Tetragonal Rb2Ba2AsSb from first principles

This crystal was modelled from Rb2Ca2AsSb (P4mm) by replacing Ca by Ba.

How was it computed?
We optimised the atoms and lattice with plane-wave HSE06 in VASP, keeping the symmetry. For comparison we relaxed it with r2SCAN (VASP) and the machine-learned potential PET-MAD-S 1.6.

Computing times, on virtual CPUs of a shared Intel Xeon server
Method | k-points | One run
HSE06 (VASP) | 4×4×3 | not given
r2SCAN (VASP) | 5×5×3 | not given
rSCAN (GPAW) | 5×5×3 | 3.8 min on 2 CPUs
TASK (GPAW) | 5×5×3 | 3.4 min on 2 CPUs
PET-MAD-S 1.6 | n/a | under 1 s on 1 CPU
One run is the wall time to compute the 6-atom cell from scratch, at fixed geometry with those k-points, plus any analysis of its bands, orbitals and charges, which differs between methods. Semilocal runs correct the energies, forces and stresses of HSE06 (VASP) for a coarse k-mesh, and a single run's time leaves them out.

A machine-learned potential finds that this structure, once disturbed, distorts and gains at least 21 meV per atom. Spin-orbit coupling is left out of the properties listed below, though the crystal holds Sb.

Where are the atoms?
The crystal is tetragonal (P4mm). Its primitive cell in fractional coordinates:
a, b, c = 5.837, 5.837, 8.442 Å; α, β, γ = 90°, 90°, 90°
Ba 0.5 0 0.6468
Ba 0 0.5 0.6468
As 0.5 0.5 0.8273
Rb 0 0 0.014
Rb 0.5 0.5 0.2412
Sb 0 0 0.4276

What does the calculation predict?
Property | Method and value
Band gap (eV) | HSE06 gives 1.27, r2SCAN gives 1.15
Formation energy (eV/atom) | HSE06 gives −0.835, r2SCAN gives −0.917, PET-MAD-S 1.6 gives −0.946
Volume per atom (Å³) | HSE06 gives 47.93, r2SCAN gives 47.70, PET-MAD-S 1.6 gives 47.31
Harmonic-mean electron mass (m_e) | r2SCAN gives 0.292

In HSE06 the valence edge is mainly As p; the conduction edge is mainly Sb s, As s and Rb s. TASK in the program GPAW disagrees on the band gap, giving 2.37 eV. All-electron LDA in the program FLEUR disagrees on the band gap, giving 0.51 eV. The hybrid M06 in the program VASP has no result, as it failed a test of convergence.

What is known of its stability?
At 0 K, PBEsol in the program VASP finds a vibration that is very soft or unstable.